Relaxed structures: CoSi2

In CoSi2, every Co atom was replaced by Ni or Ru. Each began in the structure of CoSi2, and the atoms and the lattice relaxed within its symmetry.

CoSi2 (Pnnm), unstable to distortion according to a learned potential, relaxed in LDA (VASP):
{"group": "Pnnm", "cell": {"a": 5.325, "b": 5.563, "c": 2.589}, "sites": [["Co", "2a", 0, 0, 0], ["Si", "4g", 0.1175, 0.6871, 0.5]]}

CoSi2 (Pnnm), unstable to distortion according to a learned potential, relaxed in N12 (VASP) (doubtful: it relaxed to a cell whose proportions differ from the given one's by over 8%):
{"group": "Pnnm", "cell": {"a": 4.865, "b": 5.725, "c": 2.67}, "sites": [["Co", "2a", 0, 0, 0], ["Si", "4g", 0.0861, 0.6911, 0.5]]}

NiSi2 (Pnnm), relaxed in r2SCAN (VASP):
{"group": "Pnnm", "cell": {"a": 5.533, "b": 5.597, "c": 2.606}, "sites": [["Ni", "2a", 0, 0, 0], ["Si", "4g", 0.1782, 0.3804, 0]]}

NiSi2 (Pnnm), relaxed in PBEsol (GPAW):
{"group": "Pnnm", "cell": {"a": 5.53, "b": 5.561, "c": 2.608}, "sites": [["Ni", "2a", 0, 0, 0], ["Si", "4g", 0.1787, 0.3785, 0]]}

NiSi2 (Pnnm), relaxed in LDA (VASP):
{"group": "Pnnm", "cell": {"a": 5.485, "b": 5.517, "c": 2.598}, "sites": [["Ni", "2a", 0, 0, 0], ["Si", "4g", 0.1797, 0.3785, 0]]}

NiSi2 (Pnnm), relaxed in N12 (VASP):
{"group": "Pnnm", "cell": {"a": 5.36, "b": 5.553, "c": 2.572}, "sites": [["Ni", "2a", 0, 0, 0], ["Si", "4g", 0.1154, 0.68, 0.5]]}

RuSi2 (Immm), relaxed in r2SCAN (VASP):
{"group": "Immm", "cell": {"a": 3.057, "b": 4.399, "c": 6.226}, "sites": [["Ru", "2a", 0, 0, 0], ["Si", "4j", 0, 0.5, 0.1963]]}

RuSi2 (Immm), relaxed in PBEsol (GPAW):
{"group": "Immm", "cell": {"a": 3.013, "b": 4.4, "c": 6.265}, "sites": [["Ru", "2a", 0, 0, 0], ["Si", "4j", 0, 0.5, 0.1949]]}

RuSi2 (Immm), relaxed in LDA (VASP):
{"group": "Immm", "cell": {"a": 3.006, "b": 4.378, "c": 6.223}, "sites": [["Ru", "2a", 0, 0, 0], ["Si", "4j", 0, 0.5, 0.1952]]}

RuSi2 (Pnnm), held on the lattice of CoSi2, relaxed in r2SCAN (VASP):
{"group": "Pnnm", "cell": {"a": 5.394, "b": 5.602, "c": 2.605}, "sites": [["Ru", "2a", 0, 0, 0], ["Si", "4g", 0.104, 0.6762, 0.5]]}

RuSi2 (Pnnm), held on the lattice of CoSi2, relaxed in PBEsol (GPAW):
{"group": "Pnnm", "cell": {"a": 5.365, "b": 5.613, "c": 2.603}, "sites": [["Ru", "2a", 0, 0, 0], ["Si", "4g", 0.1051, 0.6768, 0.5]]}

RuSi2 (Pnnm), held on the lattice of CoSi2, relaxed in LDA (VASP):
{"group": "Pnnm", "cell": {"a": 5.325, "b": 5.563, "c": 2.589}, "sites": [["Ru", "2a", 0, 0, 0], ["Si", "4g", 0.1054, 0.6767, 0.5]]}

RuSi2 (Pnnm), held on the lattice of CoSi2, relaxed in N12 (VASP) (doubtful: it relaxed to a cell whose proportions differ from the given one's by over 8%):
{"group": "Pnnm", "cell": {"a": 4.862, "b": 5.726, "c": 2.67}, "sites": [["Ru", "2a", 0, 0, 0], ["Si", "4g", 0.0632, 0.684, 0.5]]}
